Relaxed structures: Al3BN2P2

In Al3BN2P2, every P atom was replaced by As or Sb. Each began in the structure of Al3BN2P2, and the atoms and the lattice relaxed within its symmetry.

Al3BN2P2 (P3m1), relaxed in optB86b-vdW (VASP):
{"group": "P3m1", "cell": {"a": 3.303, "c": 11.194}, "sites": [["Al", "1a", 0, 0, 0.2768], ["Al", "1c", "2/3", "1/3", 0.4945], ["Al", "1c", "2/3", "1/3", 0.9643], ["B", "1a", 0, 0, 0.7753], ["N", "1a", 0, 0, 0.4471], ["N", "1a", 0, 0, 0.9179], ["P", "1c", "2/3", "1/3", 0.1753], ["P", "1c", "2/3", "1/3", 0.7088]]}

Al3BN2P2 (P3m1), relaxed in r2SCAN+SOC (our DFT code):
{"group": "P3m1", "cell": {"a": 3.299, "c": 11.138}, "sites": [["Al", "1a", 0, 0, 0.276], ["Al", "1c", "2/3", "1/3", 0.4938], ["Al", "1c", "2/3", "1/3", 0.9645], ["B", "1a", 0, 0, 0.7759], ["N", "1a", 0, 0, 0.4466], ["N", "1a", 0, 0, 0.9186], ["P", "1c", "2/3", "1/3", 0.176], ["P", "1c", "2/3", "1/3", 0.7087]]}

Al3BN2P2 (P3m1), relaxed in rMS-RPBEl (VASP):
{"group": "P3m1", "cell": {"a": 3.318, "c": 11.201}, "sites": [["Al", "1a", 0, 0, 0.2763], ["Al", "1c", "2/3", "1/3", 0.4938], ["Al", "1c", "2/3", "1/3", 0.9644], ["B", "1a", 0, 0, 0.7751], ["N", "1a", 0, 0, 0.4471], ["N", "1a", 0, 0, 0.9184], ["P", "1c", "2/3", "1/3", 0.1761], ["P", "1c", "2/3", "1/3", 0.7089]]}

Al3BN2P2 (P3m1), relaxed in HSE06 (our DFT code):
{"group": "P3m1", "cell": {"a": 3.292, "c": 11.125}, "sites": [["Al", "1a", 0, 0, 0.2761], ["Al", "1c", "2/3", "1/3", 0.4938], ["Al", "1c", "2/3", "1/3", 0.9645], ["B", "1a", 0, 0, 0.7758], ["N", "1a", 0, 0, 0.4468], ["N", "1a", 0, 0, 0.9181], ["P", "1c", "2/3", "1/3", 0.176], ["P", "1c", "2/3", "1/3", 0.7089]]}

Al3BN2P2 (P3m1), relaxed in HISS (our DFT code):
{"group": "P3m1", "cell": {"a": 3.28, "c": 11.085}, "sites": [["Al", "1a", 0, 0, 0.2759], ["Al", "1c", "2/3", "1/3", 0.4937], ["Al", "1c", "2/3", "1/3", 0.9648], ["B", "1a", 0, 0, 0.7758], ["N", "1a", 0, 0, 0.4464], ["N", "1a", 0, 0, 0.9181], ["P", "1c", "2/3", "1/3", 0.1764], ["P", "1c", "2/3", "1/3", 0.7088]]}

Al3BN2As2 (P3m1), relaxed in PBEsol (our DFT code):
{"group": "P3m1", "cell": {"a": 3.35, "c": 11.492}, "sites": [["Al", "1a", 0, 0, 0.2839], ["Al", "1c", "2/3", "1/3", 0.4917], ["Al", "1c", "2/3", "1/3", 0.9578], ["As", "1c", "2/3", "1/3", 0.1725], ["As", "1c", "2/3", "1/3", 0.7082], ["B", "1a", 0, 0, 0.7798], ["N", "1a", 0, 0, 0.4486], ["N", "1a", 0, 0, 0.9174]]}

Al3BN2As2 (P3m1), relaxed in optB86b-vdW (VASP):
{"group": "P3m1", "cell": {"a": 3.375, "c": 11.523}, "sites": [["Al", "1a", 0, 0, 0.2829], ["Al", "1c", "2/3", "1/3", 0.4911], ["Al", "1c", "2/3", "1/3", 0.9589], ["As", "1c", "2/3", "1/3", 0.1735], ["As", "1c", "2/3", "1/3", 0.7079], ["B", "1a", 0, 0, 0.7799], ["N", "1a", 0, 0, 0.4479], ["N", "1a", 0, 0, 0.9179]]}

Al3BN2As2 (P3m1), relaxed in r2SCAN+SOC (our DFT code):
{"group": "P3m1", "cell": {"a": 3.372, "c": 11.401}, "sites": [["Al", "1a", 0, 0, 0.2806], ["Al", "1c", "2/3", "1/3", 0.4905], ["Al", "1c", "2/3", "1/3", 0.9603], ["As", "1c", "2/3", "1/3", 0.1747], ["As", "1c", "2/3", "1/3", 0.708], ["B", "1a", 0, 0, 0.7802], ["N", "1a", 0, 0, 0.4469], ["N", "1a", 0, 0, 0.9189]]}

Al3BN2As2 (P3m1), relaxed in rMS-RPBEl (VASP):
{"group": "P3m1", "cell": {"a": 3.386, "c": 11.521}, "sites": [["Al", "1a", 0, 0, 0.2826], ["Al", "1c", "2/3", "1/3", 0.4905], ["Al", "1c", "2/3", "1/3", 0.9588], ["As", "1c", "2/3", "1/3", 0.1741], ["As", "1c", "2/3", "1/3", 0.7082], ["B", "1a", 0, 0, 0.7796], ["N", "1a", 0, 0, 0.448], ["N", "1a", 0, 0, 0.9182]]}

Al3BN2As2 (P3m1), relaxed in HSE06 (our DFT code):
{"group": "P3m1", "cell": {"a": 3.365, "c": 11.4}, "sites": [["Al", "1a", 0, 0, 0.2809], ["Al", "1c", "2/3", "1/3", 0.4904], ["Al", "1c", "2/3", "1/3", 0.9603], ["As", "1c", "2/3", "1/3", 0.1747], ["As", "1c", "2/3", "1/3", 0.7081], ["B", "1a", 0, 0, 0.7801], ["N", "1a", 0, 0, 0.4471], ["N", "1a", 0, 0, 0.9184]]}

Al3BN2As2 (P3m1), relaxed in HISS (our DFT code):
{"group": "P3m1", "cell": {"a": 3.354, "c": 11.332}, "sites": [["Al", "1a", 0, 0, 0.2798], ["Al", "1c", "2/3", "1/3", 0.4903], ["Al", "1c", "2/3", "1/3", 0.9614], ["As", "1c", "2/3", "1/3", 0.1755], ["As", "1c", "2/3", "1/3", 0.708], ["B", "1a", 0, 0, 0.78], ["N", "1a", 0, 0, 0.4464], ["N", "1a", 0, 0, 0.9186]]}

Al3BN2Sb2 (P3m1), unstable to distortion according to a learned potential, relaxed in PBEsol (our DFT code):
{"group": "P3m1", "cell": {"a": 3.217, "c": 14.308}, "sites": [["Al", "1a", 0, 0, 0.3371], ["Al", "1c", "2/3", "1/3", 0.5053], ["Al", "1c", "2/3", "1/3", 0.937], ["B", "1a", 0, 0, 0.786], ["N", "1a", 0, 0, 0.4795], ["N", "1a", 0, 0, 0.8904], ["Sb", "1c", "2/3", "1/3", 0.1244], ["Sb", "1c", "2/3", "1/3", 0.7004]]}

Al3BN2Sb2 (P3m1), unstable to distortion according to a learned potential, relaxed in optB86b-vdW (VASP):
{"group": "P3m1", "cell": {"a": 3.238, "c": 14.537}, "sites": [["Al", "1a", 0, 0, 0.3405], ["Al", "1c", "2/3", "1/3", 0.5072], ["Al", "1c", "2/3", "1/3", 0.9349], ["B", "1a", 0, 0, 0.7858], ["N", "1a", 0, 0, 0.4821], ["N", "1a", 0, 0, 0.889], ["Sb", "1c", "2/3", "1/3", 0.1201], ["Sb", "1c", "2/3", "1/3", 0.7005]]}

Al3BN2Sb2 (P3m1), unstable to distortion according to a learned potential, relaxed in r2SCAN+SOC (our DFT code):
{"group": "P3m1", "cell": {"a": 3.233, "c": 14.751}, "sites": [["Al", "1a", 0, 0, 0.3506], ["Al", "1c", "2/3", "1/3", 0.5129], ["Al", "1c", "2/3", "1/3", 0.9286], ["B", "1a", 0, 0, 0.7831], ["N", "1a", 0, 0, 0.4874], ["N", "1a", 0, 0, 0.8852], ["Sb", "1c", "2/3", "1/3", 0.1103], ["Sb", "1c", "2/3", "1/3", 0.702]]}

Al3BN2Sb2 (P3m1), unstable to distortion according to a learned potential, relaxed in rMS-RPBEl (VASP):
{"group": "P3m1", "cell": {"a": 3.238, "c": 14.363}, "sites": [["Al", "1a", 0, 0, 0.3357], ["Al", "1c", "2/3", "1/3", 0.5036], ["Al", "1c", "2/3", "1/3", 0.9374], ["B", "1a", 0, 0, 0.7866], ["N", "1a", 0, 0, 0.4786], ["N", "1a", 0, 0, 0.8915], ["Sb", "1c", "2/3", "1/3", 0.1262], ["Sb", "1c", "2/3", "1/3", 0.7004]]}

Al3BN2Sb2 (P3m1), unstable to distortion according to a learned potential, relaxed in HSE06 (our DFT code):
{"group": "P3m1", "cell": {"a": 3.221, "c": 14.541}, "sites": [["Al", "1a", 0, 0, 0.3448], ["Al", "1c", "2/3", "1/3", 0.5106], ["Al", "1c", "2/3", "1/3", 0.9316], ["B", "1a", 0, 0, 0.7841], ["N", "1a", 0, 0, 0.4839], ["N", "1a", 0, 0, 0.8873], ["Sb", "1c", "2/3", "1/3", 0.1159], ["Sb", "1c", "2/3", "1/3", 0.7019]]}

Al3BN2Sb2 (P3m1), unstable to distortion according to a learned potential, relaxed in HISS (our DFT code):
{"group": "P3m1", "cell": {"a": 3.208, "c": 14.617}, "sites": [["Al", "1a", 0, 0, 0.3482], ["Al", "1c", "2/3", "1/3", 0.5121], ["Al", "1c", "2/3", "1/3", 0.9297], ["B", "1a", 0, 0, 0.7835], ["N", "1a", 0, 0, 0.4861], ["N", "1a", 0, 0, 0.8859], ["Sb", "1c", "2/3", "1/3", 0.112], ["Sb", "1c", "2/3", "1/3", 0.7024]]}

Al3BN2As2 (P3m1), held on the lattice of Al3BN2P2, relaxed in r2SCAN (our DFT code):
{"group": "P3m1", "cell": {"a": 3.299, "c": 11.138}, "sites": [["Al", "1a", 0, 0, 0.2815], ["Al", "1c", "2/3", "1/3", 0.4904], ["Al", "1c", "2/3", "1/3", 0.9599], ["As", "1c", "2/3", "1/3", 0.1732], ["As", "1c", "2/3", "1/3", 0.7068], ["B", "1a", 0, 0, 0.7794], ["N", "1a", 0, 0, 0.4487], ["N", "1a", 0, 0, 0.92]]}

Al3BN2As2 (P3m1), held on the lattice of Al3BN2P2, relaxed in PBEsol (our DFT code):
{"group": "P3m1", "cell": {"a": 3.286, "c": 11.176}, "sites": [["Al", "1a", 0, 0, 0.2846], ["Al", "1c", "2/3", "1/3", 0.4915], ["Al", "1c", "2/3", "1/3", 0.9572], ["As", "1c", "2/3", "1/3", 0.1708], ["As", "1c", "2/3", "1/3", 0.7068], ["B", "1a", 0, 0, 0.7791], ["N", "1a", 0, 0, 0.4508], ["N", "1a", 0, 0, 0.9191]]}

Al3BN2As2 (P3m1), held on the lattice of Al3BN2P2, relaxed in optB86b-vdW (VASP):
{"group": "P3m1", "cell": {"a": 3.303, "c": 11.195}, "sites": [["Al", "1a", 0, 0, 0.2837], ["Al", "1c", "2/3", "1/3", 0.4908], ["Al", "1c", "2/3", "1/3", 0.9583], ["As", "1c", "2/3", "1/3", 0.1718], ["As", "1c", "2/3", "1/3", 0.7064], ["B", "1a", 0, 0, 0.7792], ["N", "1a", 0, 0, 0.4502], ["N", "1a", 0, 0, 0.9196]]}

Al3BN2As2 (P3m1), held on the lattice of Al3BN2P2, relaxed in r2SCAN+SOC (our DFT code):
{"group": "P3m1", "cell": {"a": 3.299, "c": 11.138}, "sites": [["Al", "1a", 0, 0, 0.2815], ["Al", "1c", "2/3", "1/3", 0.4904], ["Al", "1c", "2/3", "1/3", 0.9599], ["As", "1c", "2/3", "1/3", 0.1732], ["As", "1c", "2/3", "1/3", 0.7068], ["B", "1a", 0, 0, 0.7794], ["N", "1a", 0, 0, 0.4487], ["N", "1a", 0, 0, 0.92]]}

Al3BN2As2 (P3m1), held on the lattice of Al3BN2P2, relaxed in rMS-RPBEl (VASP):
{"group": "P3m1", "cell": {"a": 3.317, "c": 11.202}, "sites": [["Al", "1a", 0, 0, 0.2832], ["Al", "1c", "2/3", "1/3", 0.4901], ["Al", "1c", "2/3", "1/3", 0.9583], ["As", "1c", "2/3", "1/3", 0.1726], ["As", "1c", "2/3", "1/3", 0.7068], ["B", "1a", 0, 0, 0.779], ["N", "1a", 0, 0, 0.4501], ["N", "1a", 0, 0, 0.9199]]}

Al3BN2As2 (P3m1), held on the lattice of Al3BN2P2, relaxed in HSE06 (our DFT code):
{"group": "P3m1", "cell": {"a": 3.292, "c": 11.125}, "sites": [["Al", "1a", 0, 0, 0.2817], ["Al", "1c", "2/3", "1/3", 0.4903], ["Al", "1c", "2/3", "1/3", 0.9599], ["As", "1c", "2/3", "1/3", 0.1733], ["As", "1c", "2/3", "1/3", 0.7069], ["B", "1a", 0, 0, 0.7794], ["N", "1a", 0, 0, 0.4489], ["N", "1a", 0, 0, 0.9197]]}

Al3BN2As2 (P3m1), held on the lattice of Al3BN2P2, relaxed in HISS (our DFT code):
{"group": "P3m1", "cell": {"a": 3.28, "c": 11.084}, "sites": [["Al", "1a", 0, 0, 0.2808], ["Al", "1c", "2/3", "1/3", 0.4903], ["Al", "1c", "2/3", "1/3", 0.961], ["As", "1c", "2/3", "1/3", 0.174], ["As", "1c", "2/3", "1/3", 0.7069], ["B", "1a", 0, 0, 0.7793], ["N", "1a", 0, 0, 0.4481], ["N", "1a", 0, 0, 0.9196]]}
